Relaxed structures: CrVO4

In CrVO4, a fraction x of the Cr atoms was replaced by Ti. Every composition used one cell of 12 atoms with 2 of these sites, and the atoms and the lattice relaxed.

CrVO4 (Cmcm), spin-polarized, relaxed in LDA (SIESTA):
{"group": "Cmcm", "cell": {"a": 5.498, "b": 8.077, "c": 5.898}, "sites": [["Cr", "4a", 0, 0, 0], ["O", "8f", 0, 0.2341, 0.5252], ["O", "8g", 0.2313, 0.0169, 0.25], ["V", "4c", 0, 0.358, 0.75]]}

TiCrV2O8 (C2/m), spin-polarized, unstable to distortion according to a learned potential, relaxed in LDA (SIESTA) (doubtful):
{"group": "C2/m", "cell": {"a": 8.176, "b": 5.592, "c": 5.794, "beta": 90.1}, "sites": [["Cr", "2c", 0, 0, 0.5], ["O", "4i", 0.2304, 0, 0.5218], ["O", "4i", 0.236, 0, 0.9781], ["O", "8j", 0.0163, 0.2378, 0.2549], ["Ti", "2a", 0, 0, 0], ["V", "4i", 0.1418, 0.5, 0.2547]]}

TiVO4 (Cmcm), spin-polarized, relaxed in LDA (SIESTA) (doubtful):
{"group": "Cmcm", "cell": {"a": 5.606, "b": 8.249, "c": 5.936}, "sites": [["O", "8f", 0, 0.2333, 0.5266], ["O", "8g", 0.2384, 0.0169, 0.25], ["Ti", "4a", 0, 0, 0], ["V", "4c", 0, 0.3585, 0.75]]}
